Relaxed structures: TiSi

Films of TiSi with (010) faces were cut to different thicknesses. Each has the bulk's composition, and bare surfaces. The in-plane lattice was held at the bulk's, and all atoms relaxed.

The (010) surface of TiSi (Cmmm), 22.7 Å film, relaxed in PBEsol (Quantum ESPRESSO):
22
Lattice="3.6076 0 0 0 3.7872 0 0 0 33.6588" pbc="T T F"
Ti 1.804 0 6.468
Si 0 1.894 6.584
Ti 0 0 8.527
Si 1.804 1.894 8.519
Ti 1.804 0 10.609
Si 0 1.894 10.631
Ti 0 0 12.706
Si 1.804 1.894 12.664
Ti 1.804 0 14.767
Si 0 1.894 14.761
Ti 0 0 16.829
Si 1.804 1.894 16.829
Ti 1.804 0 18.892
Si 0 1.894 18.898
Ti 0 0 20.953
Si 1.804 1.894 20.995
Si 0 1.894 23.028
Ti 1.804 0 23.05
Ti 0 0 25.131
Si 1.804 1.894 25.14
Si 0 1.894 27.075
Ti 1.804 0 27.191
